Relaxed structures: Ga3AlN3As

Biaxial strain was applied to Ga3AlN3As in the (001) plane. Positive strain is tensile. Indices refer to the conventional cell of the ordered crystal (Pm). The atoms and the rest of the lattice relaxed, so that the only stress is the imposed one.

Ga3AlN3As (Pm), -2.4% biaxial strain in the (001) plane, relaxed in r2SCAN:
{"group": "Pm", "cell": {"a": 5.345, "b": 3.272, "c": 6.006, "beta": 90.66}, "sites": [["Al", "1a", 0.0135, 0, 0.1678], ["As", "1b", 0.3733, 0.5, 0.6504], ["Ga", "1a", 0.5227, 0, 0.8796], ["Ga", "1b", 0.5247, 0.5, 0.2919], ["Ga", "1b", 0.9397, 0.5, 0.6721], ["N", "1a", 0.3741, 0, 0.1661], ["N", "1a", 0.8821, 0, 0.8607], ["N", "1b", 0.8901, 0.5, 0.3114]]}

Ga3AlN3As (Pm), -2.4% biaxial strain in the (001) plane, relaxed in PBEsol:
{"group": "Pm", "cell": {"a": 5.35, "b": 3.258, "c": 6.033, "beta": 90.77}, "sites": [["Al", "1a", 0.014, 0, 0.1682], ["As", "1b", 0.3713, 0.5, 0.648], ["Ga", "1a", 0.5238, 0, 0.8813], ["Ga", "1b", 0.527, 0.5, 0.291], ["Ga", "1b", 0.9354, 0.5, 0.6717], ["N", "1a", 0.3747, 0, 0.1661], ["N", "1a", 0.8828, 0, 0.8619], ["N", "1b", 0.8911, 0.5, 0.3118]]}

Ga3AlN3As (Pm), -2.4% biaxial strain in the (001) plane, relaxed in HSE06:
{"group": "Pm", "cell": {"a": 5.34, "b": 3.274, "c": 5.998, "beta": 90.74}, "sites": [["Al", "1a", 0.0139, 0, 0.1678], ["As", "1b", 0.3732, 0.5, 0.6505], ["Ga", "1a", 0.5223, 0, 0.8794], ["Ga", "1b", 0.5243, 0.5, 0.2917], ["Ga", "1b", 0.9395, 0.5, 0.6722], ["N", "1a", 0.3746, 0, 0.1662], ["N", "1a", 0.8821, 0, 0.8599], ["N", "1b", 0.8901, 0.5, 0.3124]]}

Ga3AlN3As (Pm), -1.2% biaxial strain in the (001) plane, relaxed in r2SCAN:
{"group": "Pm", "cell": {"a": 5.41, "b": 3.312, "c": 5.943, "beta": 90.59}, "sites": [["Al", "1a", 0.0144, 0, 0.1674], ["As", "1b", 0.372, 0.5, 0.6539], ["Ga", "1a", 0.5244, 0, 0.8785], ["Ga", "1b", 0.524, 0.5, 0.2924], ["Ga", "1b", 0.9418, 0.5, 0.6704], ["N", "1a", 0.3737, 0, 0.168], ["N", "1a", 0.8809, 0, 0.8581], ["N", "1b", 0.8888, 0.5, 0.3113]]}

Ga3AlN3As (Pm), -1.2% biaxial strain in the (001) plane, relaxed in PBEsol:
{"group": "Pm", "cell": {"a": 5.416, "b": 3.298, "c": 5.96, "beta": 90.69}, "sites": [["Al", "1a", 0.015, 0, 0.1679], ["As", "1b", 0.3701, 0.5, 0.6518], ["Ga", "1a", 0.5255, 0, 0.88], ["Ga", "1b", 0.5261, 0.5, 0.2915], ["Ga", "1b", 0.938, 0.5, 0.6699], ["N", "1a", 0.3743, 0, 0.1681], ["N", "1a", 0.8814, 0, 0.8588], ["N", "1b", 0.8895, 0.5, 0.312]]}

Ga3AlN3As (Pm), -1.2% biaxial strain in the (001) plane, relaxed in HSE06:
{"group": "Pm", "cell": {"a": 5.406, "b": 3.314, "c": 5.94, "beta": 90.66}, "sites": [["Al", "1a", 0.0149, 0, 0.1673], ["As", "1b", 0.3719, 0.5, 0.6539], ["Ga", "1a", 0.5243, 0, 0.8786], ["Ga", "1b", 0.5238, 0.5, 0.2921], ["Ga", "1b", 0.9411, 0.5, 0.6705], ["N", "1a", 0.3744, 0, 0.1681], ["N", "1a", 0.8809, 0, 0.8576], ["N", "1b", 0.8887, 0.5, 0.312]]}

Ga3AlN3As (Pm), +1.2% biaxial strain in the (001) plane, relaxed in r2SCAN:
{"group": "Pm", "cell": {"a": 5.542, "b": 3.393, "c": 5.841, "beta": 90.48}, "sites": [["Al", "1a", 0.0158, 0, 0.1664], ["As", "1b", 0.3699, 0.5, 0.6603], ["Ga", "1a", 0.5277, 0, 0.8768], ["Ga", "1b", 0.523, 0.5, 0.2929], ["Ga", "1b", 0.9447, 0.5, 0.6681], ["N", "1a", 0.3734, 0, 0.171], ["N", "1a", 0.8786, 0, 0.8541], ["N", "1b", 0.8867, 0.5, 0.3105]]}

Ga3AlN3As (Pm), +1.2% biaxial strain in the (001) plane, relaxed in PBEsol:
{"group": "Pm", "cell": {"a": 5.547, "b": 3.378, "c": 5.849, "beta": 90.55}, "sites": [["Al", "1a", 0.0166, 0, 0.167], ["As", "1b", 0.3681, 0.5, 0.6585], ["Ga", "1a", 0.5287, 0, 0.8781], ["Ga", "1b", 0.5249, 0.5, 0.2921], ["Ga", "1b", 0.9415, 0.5, 0.6678], ["N", "1a", 0.3739, 0, 0.1714], ["N", "1a", 0.8789, 0, 0.8543], ["N", "1b", 0.8873, 0.5, 0.3109]]}

Ga3AlN3As (Pm), +1.2% biaxial strain in the (001) plane, relaxed in HSE06:
{"group": "Pm", "cell": {"a": 5.537, "b": 3.395, "c": 5.841, "beta": 90.54}, "sites": [["Al", "1a", 0.0163, 0, 0.1661], ["As", "1b", 0.3697, 0.5, 0.6603], ["Ga", "1a", 0.528, 0, 0.8772], ["Ga", "1b", 0.523, 0.5, 0.2926], ["Ga", "1b", 0.9436, 0.5, 0.6681], ["N", "1a", 0.3741, 0, 0.1711], ["N", "1a", 0.8788, 0, 0.8536], ["N", "1b", 0.8866, 0.5, 0.3109]]}

Ga3AlN3As (Pm), +2.4% biaxial strain in the (001) plane, relaxed in r2SCAN:
{"group": "Pm", "cell": {"a": 5.608, "b": 3.433, "c": 5.796, "beta": 90.43}, "sites": [["Al", "1a", 0.0163, 0, 0.1658], ["As", "1b", 0.3691, 0.5, 0.6633], ["Ga", "1a", 0.5292, 0, 0.8759], ["Ga", "1b", 0.5225, 0.5, 0.2931], ["Ga", "1b", 0.9459, 0.5, 0.6672], ["N", "1a", 0.3734, 0, 0.1722], ["N", "1a", 0.8776, 0, 0.8524], ["N", "1b", 0.886, 0.5, 0.3101]]}

Ga3AlN3As (Pm), +2.4% biaxial strain in the (001) plane, relaxed in PBEsol:
{"group": "Pm", "cell": {"a": 5.613, "b": 3.418, "c": 5.8, "beta": 90.5}, "sites": [["Al", "1a", 0.0172, 0, 0.1664], ["As", "1b", 0.3673, 0.5, 0.6617], ["Ga", "1a", 0.5301, 0, 0.8771], ["Ga", "1b", 0.5243, 0.5, 0.2922], ["Ga", "1b", 0.943, 0.5, 0.6671], ["N", "1a", 0.374, 0, 0.1728], ["N", "1a", 0.8778, 0, 0.8524], ["N", "1b", 0.8864, 0.5, 0.3102]]}

Ga3AlN3As (Pm), +2.4% biaxial strain in the (001) plane, relaxed in HSE06:
{"group": "Pm", "cell": {"a": 5.603, "b": 3.435, "c": 5.796, "beta": 90.49}, "sites": [["Al", "1a", 0.0168, 0, 0.1654], ["As", "1b", 0.3688, 0.5, 0.6634], ["Ga", "1a", 0.5295, 0, 0.8764], ["Ga", "1b", 0.5225, 0.5, 0.2929], ["Ga", "1b", 0.9448, 0.5, 0.6672], ["N", "1a", 0.3742, 0, 0.1724], ["N", "1a", 0.8778, 0, 0.8519], ["N", "1b", 0.8857, 0.5, 0.3104]]}

Ga3AlN3As (Pm), +2.4% biaxial strain in the (001) plane, other dimensions held, relaxed in r2SCAN:
{"group": "Pm", "cell": {"a": 5.608, "b": 3.433, "c": 5.89, "beta": 90.54}, "sites": [["Al", "1a", 0.0153, 0, 0.1658], ["As", "1b", 0.3707, 0.5, 0.6611], ["Ga", "1a", 0.5278, 0, 0.8766], ["Ga", "1b", 0.5225, 0.5, 0.2932], ["Ga", "1b", 0.9464, 0.5, 0.6687], ["N", "1a", 0.3739, 0, 0.1701], ["N", "1a", 0.8775, 0, 0.8541], ["N", "1b", 0.886, 0.5, 0.3105]]}

Ga3AlN3As (Pm), +2.4% biaxial strain in the (001) plane, other dimensions held, relaxed in PBEsol:
{"group": "Pm", "cell": {"a": 5.613, "b": 3.418, "c": 5.901, "beta": 90.63}, "sites": [["Al", "1a", 0.016, 0, 0.1665], ["As", "1b", 0.369, 0.5, 0.6592], ["Ga", "1a", 0.5287, 0, 0.8779], ["Ga", "1b", 0.5244, 0.5, 0.2923], ["Ga", "1b", 0.9432, 0.5, 0.6686], ["N", "1a", 0.3745, 0, 0.1704], ["N", "1a", 0.8777, 0, 0.8543], ["N", "1b", 0.8865, 0.5, 0.3108]]}

Ga3AlN3As (Pm), +2.4% biaxial strain in the (001) plane, other dimensions held, relaxed in HSE06:
{"group": "Pm", "cell": {"a": 5.603, "b": 3.435, "c": 5.889, "beta": 90.61}, "sites": [["Al", "1a", 0.0157, 0, 0.1655], ["As", "1b", 0.3704, 0.5, 0.6612], ["Ga", "1a", 0.528, 0, 0.8768], ["Ga", "1b", 0.5225, 0.5, 0.293], ["Ga", "1b", 0.9454, 0.5, 0.6687], ["N", "1a", 0.3746, 0, 0.1702], ["N", "1a", 0.8776, 0, 0.8535], ["N", "1b", 0.8858, 0.5, 0.311]]}
